Orthorhombic Hf2Zr2SiC2 from first principles

Hf2Zr2SiC2 was built from Zr4SiC2 (Cmcm) by replacing 50% of the Zr by Hf in an ordered pattern.

The DFT code relaxed the cell in r2SCAN, with the DFT code's soft PAW datasets, plane waves to 500 eV, Gaussian smearing of 0.1 eV. A copy was also relaxed with the hybrid HSE06 and PBEsol.

Computing times, on virtual CPUs of a shared AMD EPYC server
Method | k-points | One run
r2SCAN | 10×10×3 | 2.2 min on 1 CPU
PBEsol | 10×10×3 | 85 s on 1 CPU
r2SCAN+SOC | 10×10×3 | 1.8 min on 4 CPUs
HSE06 | 10×10×3 | 52 s on 16 CPUs
One run is the wall time to compute the 14-atom cell from scratch, at fixed geometry with those k-points, plus any analysis of its bands, orbitals and charges, which differs between methods.

The formation energy's elemental references include diamond-cubic C. HSE06 tends to make a metal's bands too wide and its moments too large, so a GGA is often nearer to measurement. The density of states is a broadened average over interpolated bands, and can be 20% or more from the value at the Fermi level itself.

The crystal is orthorhombic (Cmcm). Its primitive cell in POSCAR format:
Hf2Zr2SiC2
1.0
1.7005 -5.5945 0
1.7005 5.5945 0
0 0 11.6271
C Si Hf Zr
4 2 4 4
Direct
0.6334 0.3666 0.062
0.3666 0.6334 0.938
0.3666 0.6334 0.562
0.6334 0.3666 0.438
0.8936 0.1064 0.25
0.1064 0.8936 0.75
0 0 0
0 0 0.5
0.5722 0.4278 0.25
0.4278 0.5722 0.75
0.7356 0.2644 0.6094
0.2644 0.7356 0.3906
0.2644 0.7356 0.1094
0.7356 0.2644 0.8906

Formation energy (eV/atom): r2SCAN gives −0.908, HSE06 gives −0.896, PBEsol gives −0.851
Volume per atom (Å³): r2SCAN gives 15.80, HSE06 gives 15.72, PBEsol gives 15.42
Bulk modulus (GPa): r2SCAN gives 176, PBEsol gives 179
Density of states within 0.4 eV of E_F (states/eV per atom): r2SCAN gives 0.42, HSE06 gives 0.33, PBEsol gives 0.46
Shear modulus (GPa): r2SCAN gives 108, PBEsol gives 106

It has no band gap in r2SCAN, and the states at the Fermi level are mainly Hf d and Zr d. It has none in HSE06 either.

At 0 K, PBEsol finds no imaginary vibration at the zone centre. Its r2SCAN energy of mixing from Zr4SiC2 and Hf4SiC2 in the Cmcm structure is +22 meV/atom.